Relaxed structures: MnBiS2Cl

Films of MnBiS2Cl with (010) faces were cut to different thicknesses. Each has the bulk's composition, and bare surfaces. The in-plane lattice was held at the bulk's, and all atoms relaxed.

MnBiS2Cl (Pnma), spin-polarized, not the ground state, relaxed in HSE06:
{"group": "Pnma", "cell": {"a": 9.533, "b": 3.89, "c": 12.459}, "sites": [["Bi", "4c", 0.1959, 0.25, 0.9665], ["Cl", "4c", 0.0619, 0.25, 0.6157], ["Mn", "4c", 0.0019, 0.75, 0.7403], ["S", "4c", 0.0517, 0.75, 0.1155], ["S", "4c", 0.2471, 0.75, 0.8244]]}

MnBiS2Cl (Pnma), spin-polarized, not the ground state, relaxed in PBEsol:
{"group": "Pnma", "cell": {"a": 9.232, "b": 3.833, "c": 12.13}, "sites": [["Bi", "4c", 0.2056, 0.25, 0.9735], ["Cl", "4c", 0.0632, 0.25, 0.6126], ["Mn", "4c", 0.0032, 0.75, 0.7438], ["S", "4c", 0.0525, 0.75, 0.1177], ["S", "4c", 0.2491, 0.25, 0.321]]}

The (010) surface of MnBiS2Cl (Pnma), 3.8 Å film, spin-polarized, not the ground state, relaxed in HSE06:
20
Lattice="12.4599 0 0 0 9.5351 0 0 0 14.9164" pbc="T T F"
S 0.976 0.361 6.031
Cl 1.027 4.297 6.038
S 5.254 5.129 6.031
Cl 5.203 9.065 6.038
S 9.938 2.263 6.916
S 8.752 7.03 6.916
Mn 3.202 0.107 7.103
Mn 3.028 4.874 7.103
Bi 6.052 2.837 7.153
Bi 0.178 7.604 7.153
Bi 12.282 1.931 7.764
Mn 9.432 4.661 7.814
Bi 6.408 6.698 7.764
Mn 9.258 9.428 7.814
S 3.708 2.505 8.001
S 2.522 7.272 8.001
Cl 7.257 0.47 8.878
S 7.206 4.406 8.885
Cl 11.433 5.238 8.878
S 11.484 9.174 8.885

The (010) surface of MnBiS2Cl (Pnma), 3.8 Å film, spin-polarized, not the ground state, relaxed in PBEsol:
20
Lattice="12.1297 0 0 0 9.2322 0 0 0 14.9164" pbc="T T F"
S 0.983 0.327 6.006
Cl 1.015 4.197 6.048
S 5.082 4.943 6.006
Cl 5.05 8.813 6.048
S 9.609 2.235 6.875
S 8.586 6.851 6.875
Mn 3.075 0.084 7.156
Bi 5.928 2.668 7.198
Mn 2.99 4.7 7.156
Bi 0.137 7.284 7.198
Bi 11.993 1.948 7.719
Bi 6.202 6.564 7.719
Mn 9.14 4.532 7.761
Mn 9.055 9.148 7.761
S 3.544 2.382 8.041
S 2.521 6.998 8.041
Cl 7.08 0.419 8.868
S 7.048 4.289 8.91
Cl 11.115 5.035 8.868
S 11.147 8.905 8.91

The (010) surface of MnBiS2Cl (Pnma), 3.8 Å film, spin-polarized, not the ground state, relaxed in r2SCAN:
20
Lattice="12.368 0 0 0 9.4629 0 0 0 14.9164" pbc="T T F"
S 0.996 0.363 6.029
Cl 1.026 4.256 6.048
S 5.188 5.095 6.029
Cl 5.158 8.987 6.048
S 9.852 2.271 6.893
S 8.7 7.003 6.893
Mn 3.169 0.094 7.14
Mn 3.015 4.825 7.14
Bi 6.023 2.788 7.154
Bi 0.16 7.519 7.154
Bi 12.207 1.944 7.762
Mn 9.353 4.638 7.777
Bi 6.344 6.675 7.762
Mn 9.199 9.369 7.777
S 3.668 2.46 8.024
S 2.516 7.192 8.024
Cl 7.21 0.475 8.868
S 7.18 4.368 8.888
Cl 11.342 5.207 8.868
S 11.372 9.099 8.888

The (010) surface of MnBiS2Cl (Pnma), 5.7 Å film, spin-polarized, not the ground state, relaxed in HSE06:
30
Lattice="12.4599 0 0 0 9.5351 0 0 0 16.8328" pbc="T T F"
S 10.102 2.161 6.425
S 8.587 6.928 6.425
S 1.546 0.681 6.566
Bi 5.693 3.279 6.558
Cl 1.286 4.038 6.638
S 4.684 5.448 6.566
Bi 0.537 8.046 6.558
Cl 4.944 8.806 6.638
Mn 9.442 4.579 6.754
Mn 9.248 9.347 6.754
Cl 7.578 0.34 8.416
Bi 12.049 2.128 8.416
S 4.133 2.422 8.416
S 7.492 4.205 8.416
Mn 2.795 4.697 8.416
Cl 11.112 5.107 8.416
Bi 6.641 6.896 8.416
S 2.097 7.189 8.416
S 11.198 8.972 8.416
Mn 3.435 9.464 8.416
Mn 9.442 4.579 10.079
Mn 9.248 9.347 10.079
Cl 1.286 4.038 10.194
Cl 4.944 8.806 10.194
S 1.546 0.681 10.267
Bi 5.693 3.279 10.275
S 4.684 5.448 10.267
Bi 0.537 8.046 10.275
S 10.102 2.161 10.408
S 8.587 6.928 10.408

The (010) surface of MnBiS2Cl (Pnma), 5.7 Å film, spin-polarized, not the ground state, relaxed in PBEsol:
30
Lattice="12.1297 0 0 0 9.2322 0 0 0 16.8328" pbc="T T F"
S 9.777 2.113 6.41
S 8.417 6.729 6.41
Bi 5.617 3.072 6.528
Bi 0.448 7.688 6.528
S 1.501 0.666 6.629
S 4.564 5.282 6.629
Cl 1.341 3.956 6.698
Cl 4.724 8.572 6.698
Mn 9.151 4.443 6.783
Mn 9.044 9.059 6.783
Cl 7.368 0.369 8.416
Bi 11.805 2.065 8.416
S 3.956 2.329 8.416
S 7.349 4.028 8.416
Mn 2.851 4.603 8.416
Cl 10.827 4.985 8.416
Bi 6.389 6.681 8.416
S 2.109 6.945 8.416
S 10.845 8.645 8.416
Mn 3.214 9.219 8.416
Cl 1.341 3.956 10.135
Mn 9.151 4.443 10.05
Cl 4.724 8.572 10.135
Mn 9.044 9.059 10.05
S 1.501 0.666 10.204
S 4.564 5.282 10.204
Bi 5.617 3.072 10.305
Bi 0.448 7.688 10.305
S 9.777 2.113 10.422
S 8.417 6.729 10.422

The (010) surface of MnBiS2Cl (Pnma), 5.7 Å film, spin-polarized, not the ground state, relaxed in r2SCAN:
30
Lattice="12.368 0 0 0 9.4629 0 0 0 16.8328" pbc="T T F"
S 10.008 2.171 6.409
S 8.544 6.902 6.409
Bi 5.691 3.208 6.546
Bi 0.493 7.94 6.546
S 1.524 0.662 6.565
S 4.66 5.393 6.565
Cl 1.294 4.005 6.651
Cl 4.89 8.737 6.651
Mn 9.366 4.569 6.759
Mn 9.186 9.3 6.759
Cl 7.514 0.381 8.416
Bi 12.008 2.119 8.416
S 4.097 2.384 8.416
S 7.475 4.155 8.416
Mn 2.812 4.672 8.416
Cl 11.038 5.112 8.416
Bi 6.544 6.85 8.416
S 2.087 7.116 8.416
S 11.077 8.886 8.416
Mn 3.372 9.403 8.416
Mn 9.366 4.569 10.074
Mn 9.186 9.3 10.074
Cl 1.294 4.005 10.182
Cl 4.89 8.737 10.182
S 1.524 0.662 10.268
Bi 5.691 3.208 10.286
S 4.66 5.393 10.268
Bi 0.493 7.94 10.286
S 10.008 2.171 10.424
S 8.544 6.902 10.424

The (010) surface of MnBiS2Cl (Pnma), 7.7 Å film, spin-polarized, not the ground state, relaxed in HSE06:
40
Lattice="12.4599 0 0 0 9.5351 0 0 0 18.7492" pbc="T T F"
S 10.102 2.197 6.206
S 8.587 6.965 6.206
S 1.463 0.577 6.362
S 4.767 5.345 6.362
Cl 1.148 4.176 6.454
Cl 5.082 8.944 6.454
Bi 5.767 3.047 6.748
Bi 0.463 7.815 6.748
Mn 9.441 4.585 6.885
Mn 9.249 9.353 6.885
Bi 12.09 1.96 7.812
Bi 6.6 6.728 7.812
Mn 3.381 0.061 8.012
Mn 2.849 4.829 8.012
S 7.484 4.206 8.3
S 11.206 8.973 8.3
S 4.021 2.54 8.485
S 2.209 7.307 8.485
Cl 7.695 0.463 8.563
Cl 10.994 5.231 8.563
Cl 1.466 4.304 10.186
Cl 4.764 9.072 10.186
S 10.25 2.228 10.265
S 8.439 6.995 10.265
S 1.254 0.562 10.449
S 4.976 5.329 10.449
Mn 9.611 4.706 10.737
Mn 9.078 9.474 10.737
Bi 5.86 2.807 10.938
Bi 0.37 7.575 10.938
Mn 3.211 0.183 11.864
Mn 3.019 4.95 11.864
Bi 11.997 1.72 12.001
Bi 6.693 6.488 12.001
Cl 7.378 0.591 12.295
Cl 11.312 5.359 12.295
S 7.693 4.191 12.387
S 10.997 8.958 12.387
S 3.872 2.57 12.544
S 2.357 7.338 12.544

The (010) surface of MnBiS2Cl (Pnma), 7.7 Å film, spin-polarized, not the ground state, relaxed in PBEsol:
40
Lattice="12.1297 0 0 0 9.2322 0 0 0 18.7492" pbc="T T F"
S 9.757 2.194 6.259
S 8.438 6.81 6.259
S 1.338 0.468 6.38
S 4.727 5.084 6.38
Cl 1.216 4.057 6.513
Cl 4.849 8.673 6.513
Bi 5.787 2.789 6.887
Bi 0.278 7.406 6.887
Mn 9.183 4.513 6.957
Mn 9.011 9.129 6.957
Bi 11.784 1.972 7.868
Bi 6.411 6.588 7.868
Mn 3.126 0.034 8.025
Mn 2.939 4.65 8.025
Cl 7.404 0.535 8.535
S 3.884 2.365 8.523
S 7.4 4.097 8.486
Cl 10.79 5.151 8.535
S 2.181 6.981 8.523
S 10.794 8.713 8.486
S 9.949 2.251 10.226
Cl 1.339 4.081 10.214
S 8.246 6.867 10.226
Cl 4.726 8.698 10.214
S 1.336 0.52 10.263
S 4.729 5.136 10.263
Mn 9.191 4.582 10.724
Mn 9.004 9.198 10.724
Bi 5.719 2.644 10.881
Bi 0.346 7.26 10.881
Mn 3.119 0.103 11.792
Mn 2.946 4.719 11.792
Bi 11.852 1.827 11.862
Bi 6.343 6.443 11.862
Cl 7.281 0.559 12.237
Cl 10.914 5.175 12.237
S 7.403 4.149 12.369
S 10.792 8.765 12.369
S 3.692 2.422 12.49
S 2.373 7.038 12.49

The (010) surface of MnBiS2Cl (Pnma), 7.7 Å film, spin-polarized, not the ground state, relaxed in r2SCAN:
40
Lattice="12.368 0 0 0 9.4629 0 0 0 18.7492" pbc="T T F"
S 10.003 2.219 6.216
S 8.549 6.95 6.216
S 1.437 0.539 6.364
S 4.747 5.271 6.364
Cl 1.169 4.144 6.465
Cl 5.015 8.875 6.465
Bi 5.783 2.973 6.777
Bi 0.401 7.704 6.777
Mn 9.377 4.591 6.897
Mn 9.175 9.322 6.897
Bi 12.011 1.976 7.823
Bi 6.541 6.708 7.823
Mn 3.312 0.042 8.027
Mn 2.872 4.773 8.027
S 7.477 4.181 8.347
S 11.075 8.912 8.347
S 3.98 2.476 8.485
S 2.204 7.208 8.485
Cl 7.607 0.509 8.555
Cl 10.945 5.24 8.555
Cl 1.423 4.222 10.194
Cl 4.761 8.954 10.194
S 10.164 2.255 10.264
S 8.388 6.986 10.264
S 1.293 0.551 10.402
S 4.891 5.282 10.402
Mn 9.496 4.69 10.722
Mn 9.056 9.421 10.722
Bi 5.827 2.755 10.926
Bi 0.357 7.487 10.926
Mn 3.193 0.141 11.852
Mn 2.991 4.872 11.852
Bi 11.967 1.759 11.972
Bi 6.585 6.49 11.972
Cl 7.353 0.588 12.285
Cl 11.199 5.319 12.285
S 7.621 4.192 12.385
S 10.931 8.924 12.385
S 3.819 2.513 12.533
S 2.365 7.244 12.533
